Crystal record: MgHg2SeTe2 (Immm)

This crystal was derived from MgCd2SeTe2 (Immm; itself made from CdTe by substitution) by replacing Cd by Hg.

Structure relaxed by PBEsol in our DFT code. Also run on that structure: the hybrid HSE06 (our DFT code). Relaxed separately: the machine-learned potential SevenNet-0 and r2SCAN (our DFT code).

Computing times, on virtual CPUs of a shared AMD EPYC server
Method | k-points | One run
PBEsol (our DFT code) | 9×9×9 | 64 s on 1 CPU
r2SCAN (our DFT code) | 9×9×9 | 66 s on 1 CPU
MVS (VASP) | 9×9×9 | not given
HSEsol (our DFT code) | 5×5×5 | 79 s on 2 CPUs
HSE06 (our DFT code) | 9×9×9 | 49 s on 16 CPUs
SevenNet-0 | n/a | under 1 s on 1 CPU
One run is the wall time to compute the 6-atom cell from scratch, at fixed geometry with those k-points, plus any analysis of its bands, orbitals and charges, which differs between methods.

A machine-learned potential finds that this structure, once disturbed, distorts and gains at least 65 meV per atom. HSE06 tends to make a metal's bands too wide and its moments too large, so a GGA is often nearer to measurement. The density of states is a broadened average over interpolated bands, and can be 20% or more from the value at the Fermi level itself.

Orthorhombic, Immm (No. 71), with a = 4.200 Å, b = 5.743 Å, c = 12.702 Å
Mg 2a (0, 0, 0)
Se 2d (0, 1/2, 0)
Hg 4i (0, 0, 0.3463)
Te 4j (1/2, 0, 0.1613)

Property | Method and value
Formation energy (eV/atom) | PBEsol gives −0.322, SevenNet-0 gives −0.332, r2SCAN gives −0.377
Volume per atom (Å³) | PBEsol gives 25.53, SevenNet-0 gives 27.18, r2SCAN gives 26.54
Density of states at E_F (states/eV per atom) | PBEsol gives 0.43, HSE06 gives 0.27, r2SCAN gives 0.38
Highest phonon at Γ (cm⁻¹) | SevenNet-0 gives 175, r2SCAN gives 194

It has no band gap in PBEsol, and the states at the Fermi level are mainly Te p and Se p. It has none in HSE06 either.

At 0 K, r2SCAN finds a vibration that is very soft or unstable.